Tetragonal AgIn2AsTe2 from first principles

The starting structure is a calculated one, made by putting other elements into a structure from the Materials Project or the Crystallography Open Database and relaxing it with the learned potential PET-OMat.

Method
The geometry is from r2SCAN (our DFT code, 500 eV cutoff) under symmetry constraints. Values from the hybrid HSE06 (our DFT code), PBEsol (our DFT code) and r2SCAN+SOC (our DFT code) follow a separate relaxation.

Computing times, on virtual CPUs of a shared AMD EPYC server
Method | k-points | One run
r2SCAN (our DFT code) | 9×9×9 | 2.8 min on 1 CPU
r2SCAN (VASP) | 9×9×9 | not given
PBEsol (our DFT code) | 9×9×9 | 90 s on 1 CPU
mBEEF (VASP) | 9×9×9 | not given
r2SCAN+SOC (our DFT code) | 9×9×9 | 2.1 min on 2 CPUs
HSE12s (our DFT code) | 9×9×9 | 74 s on 16 CPUs
HSE06 (our DFT code) | 9×9×9 | 59 s on 16 CPUs
One run is the wall time to compute the 6-atom cell from scratch, at fixed geometry with those k-points, plus any analysis of its bands, orbitals and charges, which differs between methods.

Properties
Property | Method and value
Band gap (eV) | r2SCAN gives 0.10, HSE06 gives 0.48, PBEsol gives 0.00, r2SCAN+SOC gives 0.00
Formation energy (eV/atom) | r2SCAN gives −0.369, HSE06 gives −0.385, PBEsol gives −0.203, r2SCAN+SOC gives −0.366
Volume per atom (Å³) | r2SCAN gives 32.12, HSE06 gives 32.17, PBEsol gives 31.33, r2SCAN+SOC gives 32.12
Bulk modulus (GPa) | PBEsol gives 48
Harmonic-mean electron mass (m_e) | HSE06 gives 0.048
Harmonic-mean hole mass (m_e) | HSE06 gives 0.12
Shear modulus (GPa) | PBEsol gives 17
Debye temperature from elasticity (K) | PBEsol gives 180

The r2SCAN gap is so narrow that the bands may be crossed or inverted.

Stability
At 0 K, r2SCAN finds no imaginary vibration at the zone centre.

Structure
{"space_group": "I-4m2 (No. 119)", "abc_angstrom": [4.451, 4.451, 19.457], "angles": [90, 90, 90], "sites": [["As", "2c", 0, 0.5, 0.25], ["Ag", "2a", 0, 0, 0], ["In", "4e", 0, 0, 0.3259], ["Te", "4f", 0.5, 0, 0.0854]]}

In has 2 As at 2.67 and 2 Te at 2.82 Å; Ag has 4 Te at 2.78 Å.